Relaxed structures: AuAg

In AuAg, every Au atom was replaced by Cu, Zn or Pt. Each began in the structure of AuAg, and the atoms and the lattice relaxed within its symmetry.

AuAg (P-3m1), relaxed in optPBE-vdW (VASP):
{"group": "P-3m1", "cell": {"a": 2.936, "c": 9.738}, "sites": [["Ag", "2d", "1/3", "2/3", 0.1226], ["Au", "2d", "1/3", "2/3", 0.6286]]}

AuAg (P-3m1), relaxed in r2SCAN+SOC (our DFT code):
{"group": "P-3m1", "cell": {"a": 2.883, "c": 9.634}, "sites": [["Ag", "2d", "1/3", "2/3", 0.1229], ["Au", "2d", "1/3", "2/3", 0.6282]]}

CuAg (P-3m1), relaxed in PBEsol (our DFT code):
{"group": "P-3m1", "cell": {"a": 2.742, "c": 8.741}, "sites": [["Ag", "2d", "1/3", "2/3", 0.1405], ["Cu", "2d", "1/3", "2/3", 0.6091]]}

CuAg (P-3m1), relaxed in optPBE-vdW (VASP):
{"group": "P-3m1", "cell": {"a": 2.816, "c": 8.943}, "sites": [["Ag", "2d", "1/3", "2/3", 0.1407], ["Cu", "2d", "1/3", "2/3", 0.6087]]}

CuAg (P-3m1), relaxed in r2SCAN+SOC (our DFT code):
{"group": "P-3m1", "cell": {"a": 2.766, "c": 8.818}, "sites": [["Ag", "2d", "1/3", "2/3", 0.1417], ["Cu", "2d", "1/3", "2/3", 0.608]]}

ZnAg (P-3m1), relaxed in r2SCAN (our DFT code):
{"group": "P-3m1", "cell": {"a": 2.864, "c": 8.873}, "sites": [["Ag", "2d", "1/3", "2/3", 0.1359], ["Zn", "2d", "1/3", "2/3", 0.6162]]}

ZnAg (P-3m1), relaxed in PBEsol (our DFT code):
{"group": "P-3m1", "cell": {"a": 2.842, "c": 8.783}, "sites": [["Ag", "2d", "1/3", "2/3", 0.1355], ["Zn", "2d", "1/3", "2/3", 0.617]]}

ZnAg (P-3m1), relaxed in optPBE-vdW (VASP):
{"group": "P-3m1", "cell": {"a": 2.931, "c": 8.997}, "sites": [["Ag", "2d", "1/3", "2/3", 0.1351], ["Zn", "2d", "1/3", "2/3", 0.6171]]}

ZnAg (P-3m1), relaxed in r2SCAN+SOC (our DFT code):
{"group": "P-3m1", "cell": {"a": 2.865, "c": 8.871}, "sites": [["Ag", "2d", "1/3", "2/3", 0.136], ["Zn", "2d", "1/3", "2/3", 0.6161]]}

PtAg (P-3m1), relaxed in optPBE-vdW (VASP):
{"group": "P-3m1", "cell": {"a": 2.826, "c": 9.651}, "sites": [["Ag", "2d", "1/3", "2/3", 0.1271], ["Pt", "2d", "1/3", "2/3", 0.624]]}

PtAg (P-3m1), relaxed in r2SCAN+SOC (our DFT code):
{"group": "P-3m1", "cell": {"a": 2.788, "c": 9.548}, "sites": [["Ag", "2d", "1/3", "2/3", 0.127], ["Pt", "2d", "1/3", "2/3", 0.6235]]}

PtAg (P-3m1), held on the lattice of AuAg, relaxed in r2SCAN (our DFT code):
{"group": "P-3m1", "cell": {"a": 2.891, "c": 9.642}, "sites": [["Ag", "2d", "1/3", "2/3", 0.1301], ["Pt", "2d", "1/3", "2/3", 0.6217]]}

PtAg (P-3m1), held on the lattice of AuAg, relaxed in PBEsol (our DFT code):
{"group": "P-3m1", "cell": {"a": 2.858, "c": 9.53}, "sites": [["Ag", "2d", "1/3", "2/3", 0.1289], ["Pt", "2d", "1/3", "2/3", 0.622]]}

PtAg (P-3m1), held on the lattice of AuAg, relaxed in optPBE-vdW (VASP):
{"group": "P-3m1", "cell": {"a": 2.936, "c": 9.738}, "sites": [["Ag", "2d", "1/3", "2/3", 0.1305], ["Pt", "2d", "1/3", "2/3", 0.6211]]}

PtAg (P-3m1), held on the lattice of AuAg, relaxed in r2SCAN+SOC (our DFT code):
{"group": "P-3m1", "cell": {"a": 2.883, "c": 9.633}, "sites": [["Ag", "2d", "1/3", "2/3", 0.1299], ["Pt", "2d", "1/3", "2/3", 0.621]]}
